Computed properties of Ti4Pd7Ge6 (Im-3m)

Ti4Pd7Ge6 was derived from Ti4Co7Ge6 (Im-3m) by replacing Co by Pd.

How was it computed?
Structure relaxed by PBEsol in the program Quantum ESPRESSO. Relaxed separately: the machine-learned potential PET-OMat-S.

Computing times, on virtual CPUs of a shared server
Method | k-points | One run
PBEsol (Quantum ESPRESSO) | 6×6×6 | 4.4 min on 8 CPUs
PET-OMat-S | n/a | under 1 s on 1 CPU
One run is the wall time to compute the 17-atom cell from scratch, at fixed geometry with those k-points, plus any analysis of its bands, orbitals and charges, which differs between methods.

A machine-learned potential finds that this structure, once disturbed, distorts and gains at least 6 meV per atom. The density of states is a broadened average over interpolated bands, and can be 20% or more from the value at the Fermi level itself.

Where are the atoms?
data_Ti4Pd7Ge6
_symmetry_space_group_name_H-M 'Im-3m'
_symmetry_Int_Tables_number 229
_cell_length_a 8.051
_cell_length_b 8.051
_cell_length_c 8.051
_cell_angle_alpha 90
_cell_angle_beta 90
_cell_angle_gamma 90
loop_
_atom_site_label
_atom_site_fract_x
_atom_site_fract_y
_atom_site_fract_z
Ti1 0.25 0.25 0.25
Pd1 0 0 0
Pd2 0 0.25 0.5
Ge1 0 0 0.3076

What is known of its stability?
At 0 K, PET-OMat-S finds it unstable, with imaginary vibration at the zone centre (down to 75i cm⁻¹).

What does the calculation predict?
Formation energy (eV/atom): PBEsol gives −0.580, PET-OMat-S gives −0.524
Volume per atom (Å³): PBEsol gives 15.35, PET-OMat-S gives 16.00
Bulk modulus (GPa): PET-OMat-S gives 140
Density of states within 0.4 eV of E_F (states/eV per atom): PBEsol gives 0.87

It has no band gap in PBEsol, and the states at the Fermi level are mainly Ti d and Pd d.